Relaxed structures: In4P3As

In In4P3As, every In atom was replaced by Al or Ga. Each began in the structure of In4P3As, and the atoms and the lattice relaxed within its symmetry.

In4P3As (Amm2), relaxed in PBE (SIESTA):
{"group": "Amm2", "cell": {"a": 4.278, "b": 8.554, "c": 12.086}, "sites": [["As", "2b", 0.5, 0, 0.3747], ["In", "2a", 0, 0, 0.5045], ["In", "2a", 0, 0, 0.9996], ["In", "4e", 0.5, 0.2454, 0.748], ["P", "2b", 0.5, 0, 0.8752], ["P", "4d", 0, 0.2494, 0.125]]}

Al4P3As (Amm2), relaxed in PBE (SIESTA):
{"group": "Amm2", "cell": {"a": 3.952, "b": 7.902, "c": 11.169}, "sites": [["Al", "2a", 0, 0, 0.5049], ["Al", "2a", 0, 0, 0.9996], ["Al", "4e", 0.5, 0.2448, 0.7477], ["As", "2b", 0.5, 0, 0.3747], ["P", "2b", 0.5, 0, 0.8752], ["P", "4d", 0, 0.2495, 0.1251]]}
